Relaxed structures: Cd3HgSTe3

In Cd3HgSTe3, a fraction x of the Cd atoms was replaced by Pb. Every composition used one cell of 8 atoms with 3 of these sites, and the atoms and the lattice relaxed.

Cd3HgSTe3 (Pm), relaxed in rSCAN (VASP):
{"group": "Pm", "cell": {"a": 7.405, "b": 4.518, "c": 7.826, "beta": 90.1}, "sites": [["Cd", "1a", 0.0073, 0, 0.8346], ["Cd", "1a", 0.5122, 0, 0.188], ["Cd", "1b", 0.514, 0.5, 0.6442], ["Hg", "1b", 0.967, 0.5, 0.3325], ["S", "1b", 0.6168, 0.5, 0.3298], ["Te", "1a", 0.1257, 0, 0.1749], ["Te", "1a", 0.6263, 0, 0.8369], ["Te", "1b", 0.1307, 0.5, 0.6591]]}

Cd3HgSTe3 (Pm), relaxed in r2SCAN-L (VASP):
{"group": "Pm", "cell": {"a": 7.428, "b": 4.531, "c": 7.852, "beta": 90.15}, "sites": [["Cd", "1a", 0.0076, 0, 0.8349], ["Cd", "1a", 0.512, 0, 0.1876], ["Cd", "1b", 0.515, 0.5, 0.6436], ["Hg", "1b", 0.9658, 0.5, 0.3332], ["S", "1b", 0.6149, 0.5, 0.3291], ["Te", "1a", 0.1265, 0, 0.1748], ["Te", "1a", 0.6265, 0, 0.8369], ["Te", "1b", 0.1318, 0.5, 0.6599]]}

Cd3HgSTe3 (Pm), relaxed in LDA (CP2K):
{"group": "Pm", "cell": {"a": 7.293, "b": 4.441, "c": 7.694, "beta": 90.13}, "sites": [["Cd", "1a", 0.0091, 0, 0.8356], ["Cd", "1a", 0.5113, 0, 0.1868], ["Cd", "1b", 0.5139, 0.5, 0.6446], ["Hg", "1b", 0.9637, 0.5, 0.3322], ["S", "1b", 0.617, 0.5, 0.3293], ["Te", "1a", 0.1259, 0, 0.1765], ["Te", "1a", 0.6278, 0, 0.8369], ["Te", "1b", 0.1313, 0.5, 0.6581]]}

Cd2PbHgSTe3 (Pm), relaxed in PBEsol (our DFT code):
{"group": "Pm", "cell": {"a": 7.375, "b": 4.661, "c": 8.009, "beta": 91.02}, "sites": [["Cd", "1a", 0.9999, 0, 0.1755], ["Cd", "1b", 0.5119, 0.5, 0.3536], ["Hg", "1b", 0.9841, 0.5, 0.6587], ["Pb", "1a", 0.5228, 0, 0.8061], ["S", "1b", 0.6355, 0.5, 0.6465], ["Te", "1a", 0.0957, 0, 0.8342], ["Te", "1a", 0.621, 0, 0.1887], ["Te", "1b", 0.1289, 0.5, 0.3369]]}

Cd2PbHgSTe3 (Pm), relaxed in r2SCAN (our DFT code):
{"group": "Pm", "cell": {"a": 7.491, "b": 4.698, "c": 8.07, "beta": 91.31}, "sites": [["Cd", "1a", 0.9989, 0, 0.1773], ["Cd", "1b", 0.5122, 0.5, 0.3521], ["Hg", "1b", 0.9846, 0.5, 0.6599], ["Pb", "1a", 0.5203, 0, 0.8036], ["S", "1b", 0.6366, 0.5, 0.6458], ["Te", "1a", 0.0952, 0, 0.8361], ["Te", "1a", 0.6221, 0, 0.1866], ["Te", "1b", 0.1301, 0.5, 0.3387]]}

Cd2PbHgSTe3 (Pm), relaxed in rSCAN (VASP):
{"group": "Pm", "cell": {"a": 7.489, "b": 4.702, "c": 8.077, "beta": 91.2}, "sites": [["Cd", "1a", 0.9994, 0, 0.1769], ["Cd", "1b", 0.5121, 0.5, 0.3523], ["Hg", "1b", 0.9838, 0.5, 0.6599], ["Pb", "1a", 0.5211, 0, 0.804], ["S", "1b", 0.6353, 0.5, 0.6462], ["Te", "1a", 0.0962, 0, 0.8356], ["Te", "1a", 0.6222, 0, 0.1867], ["Te", "1b", 0.1299, 0.5, 0.3384]]}

Cd2PbHgSTe3 (Pm), relaxed in LDA (CP2K):
{"group": "Pm", "cell": {"a": 7.295, "b": 4.635, "c": 7.934, "beta": 90.98}, "sites": [["Cd", "1a", 0.0007, 0, 0.1741], ["Cd", "1b", 0.5111, 0.5, 0.3535], ["Hg", "1b", 0.982, 0.5, 0.6604], ["Pb", "1a", 0.5247, 0, 0.8057], ["S", "1b", 0.6334, 0.5, 0.6492], ["Te", "1a", 0.1009, 0, 0.833], ["Te", "1a", 0.6198, 0, 0.187], ["Te", "1b", 0.1274, 0.5, 0.3371]]}

CdPb2HgSTe3 (Pm), unstable to distortion according to a learned potential, relaxed in PBEsol (our DFT code):
{"group": "Pm", "cell": {"a": 6.607, "b": 4.59, "c": 9.311, "beta": 90.88}, "sites": [["Cd", "1b", 0.5319, 0.5, 0.3524], ["Hg", "1b", 0.9767, 0.5, 0.6688], ["Pb", "1a", 0.0573, 0, 0.1761], ["Pb", "1a", 0.5607, 0, 0.7952], ["S", "1b", 0.589, 0.5, 0.6265], ["Te", "1a", 0.0949, 0, 0.82], ["Te", "1a", 0.5884, 0, 0.1776], ["Te", "1b", 0.1012, 0.5, 0.3834]]}

CdPb2HgSTe3 (Pm), unstable to distortion according to a learned potential, relaxed in r2SCAN (our DFT code):
{"group": "Pm", "cell": {"a": 6.852, "b": 4.571, "c": 9.474, "beta": 90.73}, "sites": [["Cd", "1b", 0.5255, 0.5, 0.358], ["Hg", "1b", 0.9788, 0.5, 0.6628], ["Pb", "1a", 0.0437, 0, 0.1756], ["Pb", "1a", 0.5503, 0, 0.7947], ["S", "1b", 0.5974, 0.5, 0.6273], ["Te", "1a", 0.1003, 0, 0.8137], ["Te", "1a", 0.5969, 0, 0.1864], ["Te", "1b", 0.107, 0.5, 0.3815]]}

CdPb2HgSTe3 (Pm), unstable to distortion according to a learned potential, relaxed in rSCAN (VASP):
{"group": "Pm", "cell": {"a": 6.846, "b": 4.59, "c": 9.442, "beta": 90.74}, "sites": [["Cd", "1b", 0.5255, 0.5, 0.3576], ["Hg", "1b", 0.9782, 0.5, 0.6634], ["Pb", "1a", 0.045, 0, 0.1747], ["Pb", "1a", 0.5515, 0, 0.7954], ["S", "1b", 0.5966, 0.5, 0.6283], ["Te", "1a", 0.1003, 0, 0.8145], ["Te", "1a", 0.5963, 0, 0.1854], ["Te", "1b", 0.1067, 0.5, 0.3809]]}

CdPb2HgSTe3 (Pm), unstable to distortion according to a learned potential, relaxed in r2SCAN-L (VASP):
{"group": "Pm", "cell": {"a": 6.839, "b": 4.584, "c": 9.51, "beta": 90.82}, "sites": [["Cd", "1b", 0.5268, 0.5, 0.3582], ["Hg", "1b", 0.9792, 0.5, 0.6628], ["Pb", "1a", 0.0444, 0, 0.1742], ["Pb", "1a", 0.5537, 0, 0.7956], ["S", "1b", 0.5934, 0.5, 0.6283], ["Te", "1a", 0.1024, 0, 0.8161], ["Te", "1a", 0.5948, 0, 0.1848], ["Te", "1b", 0.1053, 0.5, 0.38]]}

CdPb2HgSTe3 (Pm), unstable to distortion according to a learned potential, relaxed in LDA (CP2K):
{"group": "Pm", "cell": {"a": 6.564, "b": 4.502, "c": 9.269, "beta": 90.81}, "sites": [["Cd", "1b", 0.5307, 0.5, 0.3516], ["Hg", "1b", 0.9755, 0.5, 0.6696], ["Pb", "1a", 0.0536, 0, 0.1772], ["Pb", "1a", 0.557, 0, 0.7941], ["S", "1b", 0.5891, 0.5, 0.6265], ["Te", "1a", 0.1009, 0, 0.8233], ["Te", "1a", 0.5926, 0, 0.1743], ["Te", "1b", 0.1007, 0.5, 0.3835]]}

Pb3HgSTe3 (Pm), unstable to distortion according to a learned potential, relaxed in PBEsol (our DFT code):
{"group": "Pm", "cell": {"a": 6.426, "b": 4.748, "c": 9.56, "beta": 90.62}, "sites": [["Hg", "1b", 0.9769, 0.5, 0.672], ["Pb", "1a", 0.0611, 0, 0.1682], ["Pb", "1a", 0.57, 0, 0.8079], ["Pb", "1b", 0.5743, 0.5, 0.3571], ["S", "1b", 0.574, 0.5, 0.6555], ["Te", "1a", 0.0882, 0, 0.8153], ["Te", "1a", 0.5717, 0, 0.1463], ["Te", "1b", 0.0838, 0.5, 0.3777]]}

Pb3HgSTe3 (Pm), unstable to distortion according to a learned potential, relaxed in r2SCAN (our DFT code):
{"group": "Pm", "cell": {"a": 6.543, "b": 4.744, "c": 9.759, "beta": 90.58}, "sites": [["Hg", "1b", 0.9782, 0.5, 0.6713], ["Pb", "1a", 0.0569, 0, 0.1698], ["Pb", "1a", 0.567, 0, 0.8077], ["Pb", "1b", 0.5698, 0.5, 0.3579], ["S", "1b", 0.5793, 0.5, 0.6548], ["Te", "1a", 0.091, 0, 0.8133], ["Te", "1a", 0.5747, 0, 0.1477], ["Te", "1b", 0.083, 0.5, 0.3776]]}

Pb3HgSTe3 (Pm), unstable to distortion according to a learned potential, relaxed in rSCAN (VASP):
{"group": "Pm", "cell": {"a": 6.535, "b": 4.773, "c": 9.71, "beta": 90.51}, "sites": [["Hg", "1b", 0.978, 0.5, 0.6713], ["Pb", "1a", 0.0583, 0, 0.1687], ["Pb", "1a", 0.5674, 0, 0.8077], ["Pb", "1b", 0.5704, 0.5, 0.3584], ["S", "1b", 0.5781, 0.5, 0.6557], ["Te", "1a", 0.0902, 0, 0.8137], ["Te", "1a", 0.5745, 0, 0.1479], ["Te", "1b", 0.0831, 0.5, 0.3766]]}

Pb3HgSTe3 (Pm), unstable to distortion according to a learned potential, relaxed in r2SCAN-L (VASP):
{"group": "Pm", "cell": {"a": 6.56, "b": 4.759, "c": 9.788, "beta": 90.57}, "sites": [["Hg", "1b", 0.9777, 0.5, 0.6711], ["Pb", "1a", 0.0575, 0, 0.1694], ["Pb", "1a", 0.5669, 0, 0.8077], ["Pb", "1b", 0.5714, 0.5, 0.3576], ["S", "1b", 0.5758, 0.5, 0.6545], ["Te", "1a", 0.0915, 0, 0.8158], ["Te", "1a", 0.575, 0, 0.1477], ["Te", "1b", 0.0841, 0.5, 0.3764]]}

Pb3HgSTe3 (Pm), unstable to distortion according to a learned potential, relaxed in LDA (CP2K):
{"group": "Pm", "cell": {"a": 6.345, "b": 4.634, "c": 9.524, "beta": 90.73}, "sites": [["Hg", "1b", 0.9772, 0.5, 0.6709], ["Pb", "1a", 0.0586, 0, 0.1689], ["Pb", "1a", 0.5666, 0, 0.8069], ["Pb", "1b", 0.5731, 0.5, 0.3563], ["S", "1b", 0.5719, 0.5, 0.6533], ["Te", "1a", 0.0912, 0, 0.82], ["Te", "1a", 0.5745, 0, 0.1453], ["Te", "1b", 0.087, 0.5, 0.3783]]}
